Relaxed structures: TaMoS2Te2

One point defect at a time was put into TaMoS2Te2: Te vacancy; Mo interstitial. The perfect cell has 24 atoms. Its lattice was held, and the atoms relaxed.

TaMoS2Te2 (P-6m2), relaxed in rev-vdW-DF2 (VASP):
{"group": "P-6m2", "cell": {"a": 3.318, "c": 13.565}, "sites": [["Mo", "1d", "1/3", "2/3", 0.5], ["S", "2i", "2/3", "1/3", 0.3878], ["Ta", "1e", "2/3", "1/3", 0], ["Te", "2h", "1/3", "2/3", 0.1515]]}

A neutral Te vacancy in TaMoS2Te2 (P-6m2), 24-atom cell, relaxed in rev-vdW-DF2 (VASP):
{"group": "P3m1", "cell": {"a": 6.636, "c": 13.565}, "sites": [["Mo", "1a", 0, 0, 0.4994], ["Mo", "3d", 0.0001, 0.5, 0.4986], ["S", "1c", "2/3", "1/3", 0.3868], ["S", "1c", "2/3", "1/3", 0.6111], ["S", "3d", 0.1661, 0.3322, 0.3867], ["S", "3d", 0.1672, 0.3345, 0.6109], ["Ta", "1c", "2/3", "1/3", 0.9999], ["Ta", "3d", 0.144, 0.2881, 0.0025], ["Te", "1a", 0, 0, 0.8341], ["Te", "3d", 0.0032, 0.5016, 0.1479], ["Te", "3d", 0.006, 0.503, 0.8576]]}

A neutral Mo interstitial in TaMoS2Te2 (P-6m2), 24-atom cell, relaxed in rev-vdW-DF2 (VASP):
{"group": "P3m1", "cell": {"a": 6.636, "c": 13.565}, "sites": [["Mo", "1c", "2/3", "1/3", 0.4995], ["Mo", "1c", "2/3", "1/3", 0.7123], ["Mo", "3d", 0.1717, 0.3435, 0.4957], ["S", "1b", "1/3", "2/3", 0.3814], ["S", "1b", "1/3", "2/3", 0.6094], ["S", "3d", 0.3273, 0.1637, 0.6096], ["S", "3d", 0.3357, 0.1678, 0.3863], ["Ta", "1c", "2/3", "1/3", 0.9958], ["Ta", "3d", 0.1651, 0.3303, 0.9952], ["Te", "1a", 0, 0, 0.1445], ["Te", "1a", 0, 0, 0.844], ["Te", "3d", 0.0015, 0.5008, 0.1437], ["Te", "3d", 0.0086, 0.5043, 0.8455]]}
